Monoclinic K3Mg2ZnAs3O12 from first principles

This crystal was built from NaMgAsO4 (I-4) by replacing Na by K, then replacing 33.3% of the Mg by Zn in an ordered pattern.

How was it computed?
The geometry is from HSE06 (VASP, 520 eV cutoff) under symmetry constraints. Values from r2SCAN (VASP) and the machine-learned potential MACE-MPA-0 follow a separate relaxation.

Computing times, on virtual CPUs of a shared Intel Xeon server
Method | k-points | One run
HSE06 (VASP) | 2×2×2 | 5 min on 12 CPUs
r2SCAN (VASP) | 4×4×4 | 3.7 min on 12 CPUs
LMBJ (VASP) | 4×4×4 | 9.7 min on 4 CPUs
DD-RSH-CAM (VASP) | 2×2×2 | 4 min on 12 CPUs
MACE-MPA-0 | n/a | under 1 s on 1 CPU
One run is the wall time to compute the 21-atom cell from scratch, at fixed geometry with those k-points, plus any analysis of its bands, orbitals and charges, which differs between methods. One run of DD-RSH-CAM (VASP) leaves out the run for its permittivity. Semilocal runs correct the energies, forces and stresses of HSE06 (VASP) for a coarse k-mesh, and a single run's time leaves them out.

The HSE06 k-mesh is coarse, which can put its gap about 0.1 eV off.

Where are the atoms?
data_K3Mg2ZnAs3O12
_symmetry_space_group_name_H-M 'C2'
_symmetry_Int_Tables_number 5
_cell_length_a 17.679
_cell_length_b 7.923
_cell_length_c 5.587
_cell_angle_alpha 90
_cell_angle_beta 108.41
_cell_angle_gamma 90
loop_
_atom_site_label
_atom_site_fract_x
_atom_site_fract_y
_atom_site_fract_z
O1 0.4095 0.1347 0.0249
O2 0.0751 0.1326 0.6843
O3 0.259 0.127 0.655
O4 0.1307 0.8644 0.363
O5 0.0383 0.3695 0.3137
O6 0.2981 0.3721 0.0179
K1 0 0.9959 0
K2 0.3331 0.0017 0.3324
Zn1 0 0.5003 0
Mg1 0.3337 0.4999 0.3308
As1 0.1661 0.7493 0.1679
As2 0 0.2514 0.5

What does the calculation predict?
Band gap (eV): HSE06 gives 5.50, r2SCAN gives 4.21
Formation energy (eV/atom): HSE06 gives −1.907, r2SCAN gives −2.000, MACE-MPA-0 gives −1.952
Volume per atom (Å³): HSE06 gives 17.68, r2SCAN gives 17.43, MACE-MPA-0 gives 18.21
Bulk modulus (GPa): MACE-MPA-0 gives 47

In HSE06 the gap is indirect; the valence edge is mainly O p. The hybrid DD-RSH-CAM in the program VASP disagrees on the band gap, giving 8.58 eV.

What is known of its stability?
At 0 K, MACE-MPA-0 finds no imaginary vibration in a supercell of 42 atoms.